Computed properties of Y3Cu2 (Cmmm)

The starting structure is a calculated one from the Alexandria database (agm005530486).

How was it computed?
r2SCAN: meta-GGA DFT, gave the structure
HSE06: hybrid DFT, relaxed for itself

Computing times, on virtual CPUs of a shared AMD EPYC server
Method | k-points | One run
r2SCAN | 9×9×10 | 74 s on 1 CPU
r2SCAN+SOC | 9×9×10 | 1.8 min on 2 CPUs
HSE06 | 7×7×8 | 51 s on 6 CPUs
One run is the wall time to compute the 5-atom cell from scratch, at fixed geometry with those k-points, plus any analysis of its bands, orbitals and charges, which differs between methods.

The plasma energy is the unscreened one, from the bands' slopes on the Fermi surface, which was sampled on a fine grid of its own, and not on the k-mesh. It is not the plasmon's energy, which is shifted by transitions between bands. Among metals that have been measured, Drude fits to optical data mostly come within 10% of such values for simple and noble metals. They are up to about 40% lower for transition metals and their compounds, and lower still for strongly correlated ones. The mean over directions is a root mean square. The product ρλ of resistivity and mean free path follows from the Fermi surface alone, which was sampled on a fine grid of its own, and not on the k-mesh. It assumes one mean free path λ for all electrons, and gives neither ρ nor λ by itself. The smaller it is, the less resistivity a thin film's or wire's surfaces add. As a guide to real films it is rough: among metals that have been measured, fits to resistivity against thickness match it for some, and are larger for most, at times tenfold. The mean over directions is a harmonic one. HSE06 tends to make a metal's bands too wide and its moments too large, so a GGA is often nearer to measurement.

Where are the atoms?
Orthorhombic, Cmmm (No. 65), with a = 4.475 Å, b = 14.107 Å, c = 3.830 Å
Cu 4i (0, 0.2037, 0)
Y 2a (0, 0, 0), 4j (0, 0.3521, 1/2)

What does the calculation predict?
Property | Method and value
Formation energy (eV/atom) | r2SCAN gives −0.182, HSE06 gives −0.184
Volume per atom (Å³) | r2SCAN gives 24.18, HSE06 gives 24.62
Drude plasma energy (mean over directions), in eV | r2SCAN gives 2.98
Resistivity times mean free path, ρλ (mean over directions), in 10⁻¹⁶ Ω m² | r2SCAN gives 19.7

It has no band gap in r2SCAN. It has none in HSE06 either.

What is known of its stability?
At 0 K, PBEsol in a DFT program finds an imaginary vibration in a supercell of 180 atoms, which may only come from too few k-points.